Relaxed structures: Ca5Ir3O12

In Ca5Ir3O12, one Ca atom in 10 (6-fold site) was replaced by Li or Ga. All runs used one cell of 40 atoms, in which the atoms and the lattice relaxed.

Ca5Ir3O12 (P-62m), relaxed in r2SCAN:
{"group": "P-62m", "cell": {"a": 9.368, "c": 3.197}, "sites": [["Ca", "2c", "1/3", "2/3", 0], ["Ca", "3f", 0, 0.2863, 0], ["Ir", "3g", 0, 0.6677, 0.5], ["O", "3f", 0, 0.5412, 0], ["O", "3f", 0, 0.799, 0], ["O", "6k", 0.2031, 0.4459, 0.5]]}

Ca5Ir3O12 (P-62m), relaxed in r2SCAN+SOC:
{"group": "P-62m", "cell": {"a": 9.385, "c": 3.195}, "sites": [["Ca", "2c", "1/3", "2/3", 0], ["Ca", "3f", 0, 0.2873, 0], ["Ir", "3g", 0, 0.6688, 0.5], ["O", "3f", 0, 0.5412, 0], ["O", "3f", 0, 0.8005, 0], ["O", "6k", 0.2034, 0.4456, 0.5]]}

Ca5Ir3O12 (P-62m), relaxed in HSEsol:
{"group": "P-62m", "cell": {"a": 9.298, "c": 3.151}, "sites": [["Ca", "2c", "1/3", "2/3", 0], ["Ca", "3f", 0, 0.2857, 0], ["Ir", "3g", 0, 0.6654, 0.5], ["O", "3f", 0, 0.5409, 0], ["O", "3f", 0, 0.7961, 0], ["O", "6k", 0.2034, 0.4456, 0.5]]}

Li substituting for Ca (6-fold site) in Ca5Ir3O12 (P-62m), 1 in 10, relaxed in r2SCAN:
{"group": "P-6", "cell": {"a": 9.353, "c": 6.37}, "sites": [["Ca", "1b", 0, 0, 0.5], ["Ca", "1c", "1/3", "2/3", 0], ["Ca", "1d", "1/3", "2/3", 0.5], ["Ca", "3j", 0.3725, 0.3271, 0], ["Ca", "3k", 0.3807, 0.3323, 0.5], ["Ir", "6l", 0.3346, 0.0008, 0.2493], ["Li", "1a", 0, 0, 0], ["O", "3j", 0.1274, 0.3395, 0], ["O", "3j", 0.4671, 0.132, 0], ["O", "3k", 0.127, 0.3352, 0.5], ["O", "3k", 0.4662, 0.1325, 0.5], ["O", "6l", 0.1118, 0.5767, 0.2507], ["O", "6l", 0.222, 0.1279, 0.2512]]}

Li substituting for Ca (6-fold site) in Ca5Ir3O12 (P-62m), 1 in 10, relaxed in PBEsol:
{"group": "P-6", "cell": {"a": 9.298, "c": 6.359}, "sites": [["Ca", "1b", 0, 0, 0.5], ["Ca", "1c", "1/3", "2/3", 0], ["Ca", "1d", "1/3", "2/3", 0.5], ["Ca", "3j", 0.3718, 0.3268, 0], ["Ca", "3k", 0.3802, 0.3322, 0.5], ["Ir", "6l", 0.3356, 0.0016, 0.2494], ["Li", "1a", 0, 0, 0], ["O", "3j", 0.1269, 0.3395, 0], ["O", "3j", 0.4678, 0.1326, 0], ["O", "3k", 0.1266, 0.3356, 0.5], ["O", "3k", 0.4671, 0.1331, 0.5], ["O", "6l", 0.1123, 0.5782, 0.2506], ["O", "6l", 0.2215, 0.1287, 0.2514]]}

Li substituting for Ca (6-fold site) in Ca5Ir3O12 (P-62m), 1 in 10, relaxed in r2SCAN+SOC:
{"group": "P-6", "cell": {"a": 9.37, "c": 6.365}, "sites": [["Ca", "1b", 0, 0, 0.5], ["Ca", "1c", "1/3", "2/3", 0], ["Ca", "1d", "1/3", "2/3", 0.5], ["Ca", "3j", 0.3711, 0.3269, 0], ["Ca", "3k", 0.3794, 0.3321, 0.5], ["Ir", "6l", 0.3361, 0.002, 0.2493], ["Li", "1a", 0, 0, 0], ["O", "3j", 0.1272, 0.3401, 0], ["O", "3j", 0.4686, 0.1336, 0], ["O", "3k", 0.1267, 0.3353, 0.5], ["O", "3k", 0.4677, 0.1338, 0.5], ["O", "6l", 0.1116, 0.5764, 0.2507], ["O", "6l", 0.2223, 0.1277, 0.251]]}

Li substituting for Ca (6-fold site) in Ca5Ir3O12 (P-62m), 1 in 10, relaxed in HSE06:
{"group": "P-6", "cell": {"a": 9.391, "c": 6.316}, "sites": [["Ca", "1b", 0, 0, 0.5], ["Ca", "1c", "1/3", "2/3", 0], ["Ca", "1d", "1/3", "2/3", 0.5], ["Ca", "3j", 0.3738, 0.0467, 0], ["Ca", "3k", 0.3825, 0.0498, 0.5], ["Ir", "6l", 0.0026, 0.6689, 0.2492], ["Li", "1a", 0, 0, 0], ["O", "3j", 0.1264, 0.789, 0], ["O", "3j", 0.4627, 0.3349, 0], ["O", "3k", 0.1271, 0.7924, 0.5], ["O", "3k", 0.4622, 0.334, 0.5], ["O", "6l", 0.1111, 0.5364, 0.2505], ["O", "6l", 0.2242, 0.0959, 0.2522]]}

Li substituting for Ca (6-fold site) in Ca5Ir3O12 (P-62m), 1 in 10, relaxed in HSEsol:
{"group": "P-6", "cell": {"a": 9.289, "c": 6.275}, "sites": [["Ca", "1b", 0, 0, 0.5], ["Ca", "1c", "1/3", "2/3", 0], ["Ca", "1d", "1/3", "2/3", 0.5], ["Ca", "3j", 0.3746, 0.3272, 0], ["Ca", "3k", 0.3826, 0.3325, 0.5], ["Ir", "6l", 0.0034, 0.3338, 0.2492], ["Li", "1a", 0, 0, 0], ["O", "3j", 0.128, 0.3381, 0], ["O", "3j", 0.4628, 0.1277, 0], ["O", "3k", 0.1284, 0.3348, 0.5], ["O", "3k", 0.462, 0.1282, 0.5], ["O", "6l", 0.1118, 0.5758, 0.2506], ["O", "6l", 0.223, 0.1282, 0.2519]]}

Ga substituting for Ca (6-fold site) in Ca5Ir3O12 (P-62m), 1 in 10, relaxed in r2SCAN:
{"group": "P-6", "cell": {"a": 9.312, "c": 6.359}, "sites": [["Ca", "1b", 0, 0, 0.5], ["Ca", "1e", "2/3", "1/3", 0], ["Ca", "1f", "2/3", "1/3", 0.5], ["Ca", "3j", 0.0459, 0.3776, 0], ["Ca", "3k", 0.0458, 0.3801, 0.5], ["Ga", "1a", 0, 0, 0], ["Ir", "6l", 0.3325, 0.3318, 0.2485], ["O", "3j", 0.1314, 0.6667, 0], ["O", "3j", 0.345, 0.2101, 0], ["O", "3k", 0.136, 0.6756, 0.5], ["O", "3k", 0.3304, 0.2044, 0.5], ["O", "6l", 0.0855, 0.2004, 0.2269], ["O", "6l", 0.5329, 0.1097, 0.2535]]}

Ga substituting for Ca (6-fold site) in Ca5Ir3O12 (P-62m), 1 in 10, relaxed in PBEsol:
{"group": "P-6", "cell": {"a": 9.257, "c": 6.354}, "sites": [["Ca", "1b", 0, 0, 0.5], ["Ca", "1c", "1/3", "2/3", 0], ["Ca", "1d", "1/3", "2/3", 0.5], ["Ca", "3j", 0.3772, 0.3315, 0], ["Ca", "3k", 0.3801, 0.3339, 0.5], ["Ga", "1a", 0, 0, 0], ["Ir", "6l", 0.333, 0.0004, 0.2488], ["O", "3j", 0.1328, 0.3421, 0], ["O", "3j", 0.4654, 0.132, 0], ["O", "3k", 0.1254, 0.3307, 0.5], ["O", "3k", 0.4627, 0.1363, 0.5], ["O", "6l", 0.1104, 0.5782, 0.2531], ["O", "6l", 0.2028, 0.1173, 0.2304]]}

Ga substituting for Ca (6-fold site) in Ca5Ir3O12 (P-62m), 1 in 10, relaxed in r2SCAN+SOC:
{"group": "P-6", "cell": {"a": 9.327, "c": 6.354}, "sites": [["Ca", "1b", 0, 0, 0.5], ["Ca", "1c", "1/3", "2/3", 0], ["Ca", "1d", "1/3", "2/3", 0.5], ["Ca", "3j", 0.3771, 0.0454, 0], ["Ca", "3k", 0.3794, 0.0456, 0.5], ["Ga", "1a", 0, 0, 0], ["Ir", "6l", 0.0002, 0.6678, 0.2484], ["O", "3j", 0.1354, 0.7899, 0], ["O", "3j", 0.4656, 0.3331, 0], ["O", "3k", 0.1263, 0.7965, 0.5], ["O", "3k", 0.4617, 0.3245, 0.5], ["O", "6l", 0.1094, 0.5332, 0.254], ["O", "6l", 0.2007, 0.086, 0.227]]}

Ga substituting for Ca (6-fold site) in Ca5Ir3O12 (P-62m), 1 in 10, relaxed in HSE06:
{"group": "P-6", "cell": {"a": 9.335, "c": 6.317}, "sites": [["Ca", "1b", 0, 0, 0.5], ["Ca", "1c", "1/3", "2/3", 0], ["Ca", "1d", "1/3", "2/3", 0.5], ["Ca", "3j", 0.3772, 0.0455, 0], ["Ca", "3k", 0.3818, 0.0464, 0.5], ["Ga", "1a", 0, 0, 0], ["Ir", "6l", 0.0027, 0.6707, 0.2491], ["O", "3j", 0.1358, 0.7911, 0], ["O", "3j", 0.4605, 0.3326, 0], ["O", "3k", 0.1248, 0.7939, 0.5], ["O", "3k", 0.4567, 0.3228, 0.5], ["O", "6l", 0.1082, 0.5338, 0.2531], ["O", "6l", 0.2004, 0.0869, 0.226]]}

Ga substituting for Ca (6-fold site) in Ca5Ir3O12 (P-62m), 1 in 10, relaxed in HSEsol:
{"group": "P-6", "cell": {"a": 9.236, "c": 6.275}, "sites": [["Ca", "1b", 0, 0, 0.5], ["Ca", "1c", "1/3", "2/3", 0], ["Ca", "1d", "1/3", "2/3", 0.5], ["Ca", "3j", 0.3779, 0.0461, 0], ["Ca", "3k", 0.3814, 0.0468, 0.5], ["Ga", "1a", 0, 0, 0], ["Ir", "6l", 0.0029, 0.6707, 0.2491], ["O", "3j", 0.1364, 0.7918, 0], ["O", "3j", 0.4611, 0.333, 0], ["O", "3k", 0.1253, 0.7949, 0.5], ["O", "3k", 0.4577, 0.3239, 0.5], ["O", "6l", 0.1092, 0.5334, 0.2532], ["O", "6l", 0.2001, 0.0859, 0.2258]]}
